Mg2Hg5Se2Te5 (R3m)

Mg2Hg5Se2Te5 was built from Mg2Cd5Se2Te5 (R3m; itself made from CdTe by substitution) by replacing Cd by Hg.

How was it computed?
The geometry is from r2SCAN (our DFT code, 500 eV cutoff) under symmetry constraints. Values from PBEsol (our DFT code) and the machine-learned potential SevenNet-0 follow a separate relaxation.

Computing times, on virtual CPUs of a shared AMD EPYC server
Method | k-points | One run
r2SCAN (our DFT code) | 8×8×8 | 3.6 min on 4 CPUs
r2SCAN (VASP) | 8×8×8 | not given
PBEsol (our DFT code) | 8×8×8 | 4.2 min on 2 CPUs
r2SCAN (our DFT code, second run) | 8×8×8 | 3.6 min on 6 CPUs
HSE06 (our DFT code) | 4×4×4 | 1.7 min on 8 CPUs
SevenNet-0 | n/a | under 1 s on 1 CPU
One run is the wall time to compute the 14-atom cell from scratch, at fixed geometry with those k-points, plus any analysis of its bands, orbitals and charges, which differs between methods.

Where are the atoms?
The crystal is trigonal, R3m (No. 160, hexagonal axes), with a = 4.546 Å, c = 77.407 Å. Its sites are Mg 3a (0, 0, 0.0052), 3a (0, 0, 0.4242); Se 3a (0, 0, 0.3909), 3a (0, 0, 0.6794); Hg 3a (0, 0, 0.2889), 3a (0, 0, 0.5725), 3a (0, 0, 0.8559), 3a (0, 0, 0.1394), 3a (0, 0, 0.7143); Te 3a (0, 0, 0.9688), 3a (0, 0, 0.2524), 3a (0, 0, 0.5359), 3a (0, 0, 0.8194), 3a (0, 0, 0.1027).

What is known of its stability?
At 0 K, SevenNet-0 finds no imaginary vibration in a supercell of 56 atoms.

What does the calculation predict?
Property | Method and value
Formation energy (eV/atom) | r2SCAN gives −0.487, PBEsol gives −0.385, SevenNet-0 gives −0.423
Volume per atom (Å³) | r2SCAN gives 32.99, PBEsol gives 32.23, SevenNet-0 gives 34.07
Bulk modulus (GPa) | SevenNet-0 gives 36

It has no band gap in r2SCAN.